Orthorhombic Pt3Co7 from first principles

Pt3Co7 was built from Pt3Pd7 (Amm2) by replacing Pd by Au, then replacing Au by Co.

Structure relaxed by PBEsol in the program VASP. Also run on that structure: r2SCAN (VASP). Relaxed separately: the machine-learned potential MACE-MPA-0.

Computing times, on virtual CPUs of a shared Intel Xeon server
Method | k-points | One run
PBEsol (VASP) | 7×7×7 | 3.1 min on 6 CPUs
r2SCAN (VASP) | 7×7×7 | 12 min on 8 CPUs
MACE-MPA-0 | n/a | under 1 s on 1 CPU
One run is the wall time to compute the 10-atom cell from scratch, at fixed geometry with those k-points, plus any analysis of its bands, orbitals and charges, which differs between methods.

The density of states is a broadened average over interpolated bands, and can be 20% or more from the value at the Fermi level itself. The spins were started parallel, and another order may lie lower.

The crystal is orthorhombic (Amm2). Its primitive cell in fractional coordinates:
a, b, c = 3.629, 3.634, 9.222 Å; α, β, γ = 90°, 101.35°, 90°
Co 0.0049 0 0.0099
Co 0.7993 0 0.5986
Co 0.594 0 0.1879
Co 0.4056 0 0.8111
Co 0.6937 0.5 0.3875
Co 0.5051 0.5 0.0101
Co 0.0943 0.5 0.1886
Pt 0.1922 0 0.3845
Pt 0.9068 0.5 0.8136
Pt 0.2997 0.5 0.5994

At 0 K, MACE-MPA-0 finds no imaginary vibration in a supercell of 40 atoms.

Property | Method and value
Formation energy (eV/atom) | PBEsol gives −0.029, MACE-MPA-0 gives −0.047
Spin moment per atom (μB) | PBEsol gives 1.28, r2SCAN gives 1.42
Volume per atom (Å³) | PBEsol gives 11.92, MACE-MPA-0 gives 12.55
Bulk modulus (GPa) | MACE-MPA-0 gives 225
Density of states at E_F (states/eV per atom) | PBEsol gives 1.11, r2SCAN gives 0.79

It has no band gap in PBEsol, and the states at the Fermi level are mainly Co d.